Crystal record: Fe14AlGa (Cmmm)

Fe14AlGa was derived from Fe14AlGe (Cmmm) by replacing Ge by Ga.

We optimised the atoms and lattice with plane-wave PBEsol, keeping the symmetry. For comparison we relaxed it with the hybrid HSE06 and r2SCAN.

Computing times, on virtual CPUs of a shared AMD EPYC server
Method | k-points | One run
PBEsol | 7×7×4 | 1.9 min on 2 CPUs
r2SCAN | 7×7×4 | 76 s on 2 CPUs
HSE12 | 7×7×4 | 2 min on 16 CPUs
HSE06 | 7×7×4 | 1.9 min on 16 CPUs
One run is the wall time to compute the 16-atom cell from scratch, at fixed geometry with those k-points, plus any analysis of its bands, orbitals and charges, which differs between methods.

HSE06 tends to make a metal's bands too wide and its moments too large, so a GGA is often nearer to measurement. The spins were started parallel, and another order may lie lower.

The crystal is orthorhombic (Cmmm). Its primitive cell in POSCAR format:
Fe14AlGa
1.0
2.8569 -3.9518 0
2.8569 3.9518 0
0 0 7.9071
Al Fe Ga
1 14 1
Direct
0.5 0.5 0.5
0 0 0
0.5 0.5 0
0 0.5 0
0.5 0 0
0 0.5 0.5
0.5 0 0.5
0.7492 0.2508 0.2526
0.2508 0.7492 0.7474
0.2508 0.7492 0.2526
0.7492 0.2508 0.7474
0.2496 0.2496 0.2435
0.7504 0.7504 0.7565
0.7504 0.7504 0.2435
0.2496 0.2496 0.7565
0 0 0.5

At 0 K, PBEsol finds no imaginary vibration at the zone centre, though r2SCAN finds it unstable against strain.

Property | Method and value
Formation energy (eV/atom) | PBEsol gives −0.064, r2SCAN gives −0.063
Spin moment per atom (μB) | PBEsol gives 1.84, HSE06 gives 2.48, r2SCAN gives 2.25
Volume per atom (Å³) | PBEsol gives 11.16, r2SCAN gives 11.95
Bulk modulus (GPa) | PBEsol gives 185

It has no band gap in PBEsol, and the states at the Fermi level are mainly Fe d. It has none in HSE12 or HSE06 either. The machine-learned potential SevenNet-0 has no result, as it relaxes the parent to another structure.